Trigonal Mg2Cd4S3Te3 from first principles

This crystal was derived from Mg2Zn4S3Te3 (P3m1; itself made from ZnS by substitution) by replacing Zn by Cd.

We optimised the atoms and lattice with plane-wave PBEsol in VASP, keeping the symmetry. We then ran the hybrid PBE0@PBE (GPAW) and GLLB-SC (GPAW) on the result. For comparison we relaxed it with the machine-learned potential PET-OMat-S.

Computing times, on virtual CPUs of a shared server
Method | k-points | One run
PBEsol (VASP) | 9×9×2 | not given
GLLB-SC (GPAW) | 9×9×2 | 3.1 min on 2 CPUs
PBE0@PBE (GPAW) | 5×5×1 | 3.3 min on 4 CPUs
PET-OMat-S | n/a | 1.2 s on 1 CPU
One run is the wall time to compute the 12-atom cell from scratch, at fixed geometry with those k-points, plus any analysis of its bands, orbitals and charges, which differs between methods.

Spin-orbit coupling is left out of the properties listed below, though the crystal holds Te. The formation energy's elemental references include the S8 molecule.

The crystal is trigonal (P3m1). Its primitive cell in fractional coordinates:
a, b, c = 4.322, 4.322, 21.246 Å; α, β, γ = 90°, 90°, 120°
Mg 0.3333 0.6667 0.8239
Mg 0.3333 0.6667 0.1541
S 0.6667 0.3333 0.4589
S 0.6667 0.3333 0.798
S 0 0 0.129
Cd 0.6667 0.3333 0.3399
Cd 0.6667 0.3333 0.6789
Cd 0 0 0.4914
Cd 0 0 0.0103
Te 0.3333 0.6667 0.9556
Te 0.3333 0.6667 0.2857
Te 0 0 0.6244

Mg has 3 S at 2.55 to 2.56 and 1 Te at 2.80 Å.

At 0 K, PET-OMat-S finds no imaginary vibration in a supercell of 48 atoms.

Property | Method and value
Band gap (eV) | PBEsol gives 0.30, PBE0@PBE gives 1.76, GLLB-SC gives 1.14
Formation energy (eV/atom) | PBEsol gives −0.672, PET-OMat-S gives −0.715
Volume per atom (Å³) | PBEsol gives 28.64, PET-OMat-S gives 30.02
Bulk modulus (GPa) | PET-OMat-S gives 42

In PBEsol the gap is direct; the valence edge is mainly Te p; the conduction edge is mainly Cd s and S s.